Relaxed structures: SnSe

Films of SnSe with (001) faces were cut to different thicknesses. Each has the bulk's composition, and bare surfaces. The in-plane lattice was held at the bulk's, and all atoms relaxed.

The (001) surface of SnSe (Fm-3m), 9.0 Å film, relaxed in PBE (VASP):
6
Lattice="4.2832 0 0 0 4.2832 0 0 0 19.0222" pbc="T T F"
Se 0 0 6.565
Sn 2.142 2.142 6.607
Sn 0 0 9.511
Se 2.142 2.142 9.511
Sn 2.142 2.142 12.416
Se 0 0 12.457

The (001) surface of SnSe (Fm-3m), 12.0 Å film, relaxed in PBE (VASP):
8
Lattice="4.2832 0 0 0 4.2832 0 0 0 22.0333" pbc="T T F"
Se 0 0 6.501
Sn 2.142 2.142 6.533
Sn 0 0 9.274
Se 2.142 2.142 9.295
Se 0 0 12.738
Sn 2.142 2.142 12.759
Sn 0 0 15.5
Se 2.142 2.142 15.533
